Relaxed structures: Rh2PtAl4

Superlattices of Rh2PtAl4 and Rh2PtTi4 were built with (100) interfaces. Each has n planes of Al and then n of Ti, and n was varied. Indices refer to the conventional cell of the ordered crystal (C2/m). Each stands free: its atoms and lattice relaxed, so the two kinds of layer share one in-plane lattice. The two pure crystals are given unstrained, in the same structure.

Rh2PtAl4 (R-3m), relaxed in PBEsol:
{"group": "R-3m", "cell": {"a": 4.197, "c": 20.237}, "sites": [["Al", "6c", 0, 0, 0.1313], ["Al", "6c", 0, 0, 0.3855], ["Pt", "3a", 0, 0, 0], ["Rh", "6c", 0, 0, 0.2546]]}

Rh2PtAl4 (R-3m), relaxed in HSE06:
{"group": "R-3m", "cell": {"a": 4.193, "c": 20.248}, "sites": [["Al", "6c", 0, 0, 0.1315], ["Al", "6c", 0, 0, 0.3858], ["Pt", "3a", 0, 0, 0], ["Rh", "6c", 0, 0, 0.2547]]}

Rh2PtTi2Al2 (R3m), 1 + 1 superlattice, relaxed in PBEsol:
{"group": "R3m", "cell": {"a": 4.251, "c": 20.528}, "sites": [["Al", "3a", 0, 0, 0.1299], ["Al", "3a", 0, 0, 0.617], ["Pt", "3a", 0, 0, 0.9998], ["Rh", "3a", 0, 0, 0.2533], ["Rh", "3a", 0, 0, 0.747], ["Ti", "3a", 0, 0, 0.3837], ["Ti", "3a", 0, 0, 0.8693]]}

Rh2PtTi2Al2 (R3m), 1 + 1 superlattice, relaxed in HSE06:
{"group": "R3m", "cell": {"a": 4.253, "c": 20.561}, "sites": [["Al", "3a", 0, 0, 0.3827], ["Al", "3a", 0, 0, 0.8702], ["Pt", "3a", 0, 0, 0.0002], ["Rh", "3a", 0, 0, 0.253], ["Rh", "3a", 0, 0, 0.7468], ["Ti", "3a", 0, 0, 0.1308], ["Ti", "3a", 0, 0, 0.6163]]}

Rh2PtTi2Al2 (P21/m), 2 + 2 superlattice, relaxed in PBEsol:
{"group": "P2_1/m", "cell": {"a": 7.236, "b": 4.245, "c": 7.436, "beta": 109.73}, "sites": [["Al", "2e", 0.1415, 0.25, 0.6304], ["Al", "2e", 0.3894, 0.25, 0.398], ["Pt", "2e", 0.0002, 0.75, 0.756], ["Rh", "2e", 0.2389, 0.75, 0.4994], ["Rh", "2e", 0.2411, 0.25, 0.9908], ["Ti", "2e", 0.1612, 0.75, 0.1405], ["Ti", "2e", 0.3959, 0.75, 0.8632]]}

Rh2PtTi2Al2 (P21/m), 2 + 2 superlattice, relaxed in HSE06:
{"group": "P2_1/m", "cell": {"a": 7.239, "b": 4.249, "c": 7.445, "beta": 109.69}, "sites": [["Al", "2e", 0.1403, 0.25, 0.6312], ["Al", "2e", 0.3892, 0.25, 0.4015], ["Pt", "2e", 0.0004, 0.25, 0.2429], ["Rh", "2e", 0.2381, 0.75, 0.5004], ["Rh", "2e", 0.2415, 0.25, 0.9907], ["Ti", "2e", 0.1618, 0.75, 0.1402], ["Ti", "2e", 0.3963, 0.75, 0.8614]]}

Rh2PtTi4 (R-3m), relaxed in PBEsol:
{"group": "R-3m", "cell": {"a": 4.345, "c": 20.217}, "sites": [["Pt", "3a", 0, 0, 0], ["Rh", "6c", 0, 0, 0.2577], ["Ti", "6c", 0, 0, 0.1344], ["Ti", "6c", 0, 0, 0.3894]]}

Rh2PtTi4 (R-3m), relaxed in HSE06:
{"group": "R-3m", "cell": {"a": 4.355, "c": 20.319}, "sites": [["Pt", "3a", 0, 0, 0], ["Rh", "6c", 0, 0, 0.2578], ["Ti", "6c", 0, 0, 0.1362], ["Ti", "6c", 0, 0, 0.3892]]}
